Relaxed structures: CrTiHfN3

Films of CrTiHfN3 with (11-20) faces were cut to different thicknesses. Each has the bulk's composition, and bare surfaces. The in-plane lattice was held at the bulk's, and all atoms relaxed.

The (11-20) surface of CrTiHfN3 (P3m1), 4.6 Å film, spin-polarized, not the ground state, relaxed in PBEsol:
18
Lattice="7.1517 0 0 0 5.3089 0 0 0 16.065" pbc="T T F"
N 1.252 0.884 6.54
Hf 7.11 2.667 6.493
N 5.837 4.428 6.539
N 3.615 2.662 6.581
Cr 4.692 0.946 6.661
Ti 2.524 4.351 6.664
Hf 7.1 0.008 8.033
Ti 2.449 1.722 8.033
N 5.926 1.858 8.033
N 1.208 3.492 8.033
Cr 4.734 3.554 8.033
N 3.616 5.272 8.033
Cr 4.692 0.946 9.404
Ti 2.524 4.351 9.401
N 1.252 0.884 9.525
N 3.615 2.662 9.484
N 5.837 4.428 9.526
Hf 7.11 2.667 9.572

The (11-20) surface of CrTiHfN3 (P3m1), 6.1 Å film, spin-polarized, not the ground state, relaxed in PBEsol:
24
Lattice="7.1517 0 0 0 5.3089 0 0 0 17.5975" pbc="T T F"
N 1.252 0.91 6.538
Hf 7.043 2.685 6.482
N 3.667 2.653 6.617
N 5.798 4.435 6.556
Ti 2.558 4.335 6.72
Cr 4.718 0.918 6.805
Hf 7.121 0.013 7.944
Ti 2.464 1.736 7.914
N 5.907 1.846 7.996
N 1.224 3.503 7.956
Cr 4.716 3.554 8.047
N 3.593 5.265 8.059
N 3.593 2.611 9.538
N 1.224 0.848 9.641
Cr 4.716 0.9 9.551
N 5.907 4.501 9.601
Hf 7.121 2.667 9.653
Ti 2.464 4.391 9.683
Cr 4.718 3.573 10.792
Ti 2.558 1.68 10.877
N 5.798 1.781 11.041
N 3.667 5.308 10.981
Hf 7.043 0.03 11.116
N 1.252 3.564 11.059

The (11-20) surface of CrTiHfN3 (P3m1), 7.7 Å film, spin-polarized, not the ground state, relaxed in PBEsol:
30
Lattice="7.1517 0 0 0 5.3089 0 0 0 19.13" pbc="T T F"
Hf 7.046 2.678 6.479
N 5.831 4.41 6.518
N 1.258 0.92 6.569
N 3.634 2.668 6.6
Cr 4.688 0.948 6.712
Ti 2.575 4.337 6.731
Hf 7.093 0.007 7.917
Ti 2.47 1.719 7.935
N 5.877 1.827 7.996
N 1.229 3.511 7.968
Cr 4.723 3.56 8.023
N 3.638 5.284 8.076
N 1.241 0.86 9.565
Cr 4.68 0.897 9.565
N 3.617 2.641 9.565
Hf 7.128 2.665 9.565
Ti 2.493 4.378 9.565
N 5.873 4.453 9.565
N 5.877 1.827 11.134
Cr 4.723 3.56 11.107
N 3.638 5.284 11.054
Hf 7.093 0.007 11.213
Ti 2.47 1.719 11.195
N 1.229 3.511 11.162
Cr 4.688 0.948 12.418
Ti 2.575 4.337 12.399
N 3.634 2.668 12.53
N 1.258 0.92 12.561
N 5.831 4.41 12.612
Hf 7.046 2.678 12.651

The (11-20) surface of CrTiHfN3 (P3m1), 9.2 Å film, spin-polarized, not the ground state, relaxed in PBEsol:
36
Lattice="7.1517 0 0 0 5.3089 0 0 0 20.6625" pbc="T T F"
Hf 7.048 2.696 6.457
N 5.813 4.422 6.518
N 1.264 0.915 6.563
N 3.635 2.655 6.603
Ti 2.561 4.319 6.731
Cr 4.704 0.958 6.752
Hf 7.094 0.007 7.901
Ti 2.451 1.716 7.92
N 5.879 1.829 7.981
N 1.23 3.51 7.982
Cr 4.722 3.551 8.04
N 3.631 5.286 8.056
N 1.255 0.872 9.57
Cr 4.679 0.882 9.559
N 3.652 2.647 9.592
Hf 7.109 2.664 9.553
Ti 2.519 4.413 9.594
N 5.846 4.438 9.577
Hf 7.109 0.009 11.109
Ti 2.519 1.759 11.069
N 5.846 1.784 11.085
N 1.255 3.527 11.092
Cr 4.679 3.536 11.104
N 3.652 5.302 11.071
Cr 4.722 0.896 12.623
N 3.631 2.632 12.607
N 1.23 0.856 12.68
Ti 2.451 4.37 12.742
N 5.879 4.483 12.681
Hf 7.094 2.661 12.761
Ti 2.561 1.664 13.932
Cr 4.704 3.613 13.911
N 3.635 0.001 14.06
N 5.813 1.768 14.145
N 1.264 3.57 14.1
Hf 7.048 0.042 14.206
